SrCaGe2O6 (Pmma)

SrCaGe2O6 was derived from CaSiO3 (Pm-3m) by replacing Si by Ge, then making a 2 + 2 superlattice of Ca and Sr (110) planes.

Structure relaxed by HSE06 in our DFT code. Relaxed separately: r2SCAN (our DFT code) and the machine-learned potential MACE-MPA-0.

Computing times, on virtual CPUs of a shared AMD EPYC server
Method | k-points | One run
HSE06 (our DFT code) | 5×4×2 | 83 s on 2 CPUs
r2SCAN (our DFT code) | 5×4×2 | 66 s on 1 CPU
r2SCAN (our DFT code, second run) | 5×4×2 | 37 s on 1 CPU
HLE17 (VASP) | 5×4×2 | not given
HISS (our DFT code) | 4×3×2 | 91 s on 2 CPUs
MACE-MPA-0 | n/a | under 1 s on 1 CPU
One run is the wall time to compute the 20-atom cell from scratch, at fixed geometry with those k-points, plus any analysis of its bands, orbitals and charges, which differs between methods. Semilocal runs correct the energies, forces and stresses of HISS (our DFT code) for a coarse k-mesh, and a single run's time leaves them out.

A machine-learned potential finds that this structure, once disturbed, distorts and gains at least 18 meV per atom.

The crystal is orthorhombic (Pmma). Its primitive cell in extended XYZ format, in Å:
20
Lattice="3.7642 0 0 0 5.3257 0 0 0 10.6381" pbc="T T T"
O 1.882 1.331 1.33
O 1.882 1.331 6.649
O 1.882 4.01 4.025
O 1.882 3.978 9.273
O 1.882 3.994 1.33
O 1.882 3.994 6.649
O 1.882 1.315 4.025
O 1.882 1.348 9.273
O 0 2.663 10.592
O 0 2.663 5.368
O 0 0 2.705
O 0 0 7.929
Ge 1.882 2.663 10.616
Ge 1.882 2.663 5.341
Ge 1.882 0 2.682
Ge 1.882 0 7.957
Sr 0 0 10.621
Sr 0 2.663 2.677
Ca 0 0 5.34
Ca 0 2.663 7.958

Property | HSE06 | r2SCAN | MACE-MPA-0
Band gap (eV) | 2.42 | 1.30 | n/a
Formation energy (eV/atom) | −2.259 | −2.429 | −2.338
Volume per atom (Å³) | 10.66 | 10.70 | 11.16
Bulk modulus (GPa) | n/a | n/a | 160
Harmonic-mean electron mass (m_e) | 0.221 | 0.206 | n/a
Harmonic-mean hole mass (m_e) | 0.93 | n/a | n/a

In HSE06 the gap is indirect. The hybrid HISS in our DFT code disagrees on the band gap, giving 3.73 eV. Local-orbital PBEsol in the program CP2K disagrees on the band gap, giving 0.00 eV.

At 0 K, PBEsol in our DFT code finds it unstable, with imaginary vibration at the zone centre (down to 175i cm⁻¹).